Relaxed structures: WMoSeTe3

In WMoSeTe3, one Se atom in 4 was replaced by Cl, Br or Bi. All runs used one cell of 24 atoms, in which the atoms and the lattice relaxed.

Cl substituting for Se in WMoSeTe3 (P3m1), 1 in 4, relaxed in rev-vdW-DF2 (VASP):
{"group": "P3m1", "cell": {"a": 6.96, "c": 13.778}, "sites": [["Cl", "1a", 0, 0, 0.37], ["Mo", "1b", "1/3", "2/3", 0.2607], ["Mo", "3d", 0.3424, 0.1712, 0.2618], ["Se", "3d", 0.0013, 0.5007, 0.3777], ["Te", "1a", 0, 0, 0.1285], ["Te", "1b", "1/3", "2/3", 0.6115], ["Te", "1b", "1/3", "2/3", 0.879], ["Te", "3d", 0.333, 0.1665, 0.6112], ["Te", "3d", 0.3334, 0.1667, 0.8792], ["Te", "3d", 0.5007, 0.0013, 0.1264], ["W", "1a", 0, 0, 0.7454], ["W", "3d", 0.5002, 0.0004, 0.7452]]}

Br substituting for Se in WMoSeTe3 (P3m1), 1 in 4, relaxed in rev-vdW-DF2 (VASP):
{"group": "P3m1", "cell": {"a": 6.974, "c": 13.835}, "sites": [["Br", "1a", 0, 0, 0.3787], ["Mo", "1b", "1/3", "2/3", 0.259], ["Mo", "3d", 0.3459, 0.1729, 0.26], ["Se", "3d", 0.0015, 0.5008, 0.3756], ["Te", "1a", 0, 0, 0.1293], ["Te", "1b", "1/3", "2/3", 0.6126], ["Te", "1b", "1/3", "2/3", 0.8792], ["Te", "3d", 0.3332, 0.1666, 0.8792], ["Te", "3d", 0.3336, 0.1668, 0.6128], ["Te", "3d", 0.5003, 0.0006, 0.1247], ["W", "1a", 0, 0, 0.746], ["W", "3d", 0.0001, 0.5001, 0.746]]}

Bi substituting for Se in WMoSeTe3 (P3m1), 1 in 4, relaxed in rev-vdW-DF2 (VASP):
{"group": "P3m1", "cell": {"a": 7.011, "c": 13.76}, "sites": [["Bi", "1a", 0, 0, 0.3975], ["Mo", "1b", "1/3", "2/3", 0.2602], ["Mo", "3d", 0.3429, 0.1715, 0.2585], ["Se", "3d", 0.5001, 0.0002, 0.3741], ["Te", "1a", 0, 0, 0.1312], ["Te", "1b", "1/3", "2/3", 0.6109], ["Te", "1b", "1/3", "2/3", 0.8788], ["Te", "3d", 0.0024, 0.5012, 0.1238], ["Te", "3d", 0.3331, 0.1665, 0.8785], ["Te", "3d", 0.3339, 0.167, 0.6122], ["W", "1a", 0, 0, 0.7448], ["W", "3d", 0.0012, 0.5006, 0.745]]}
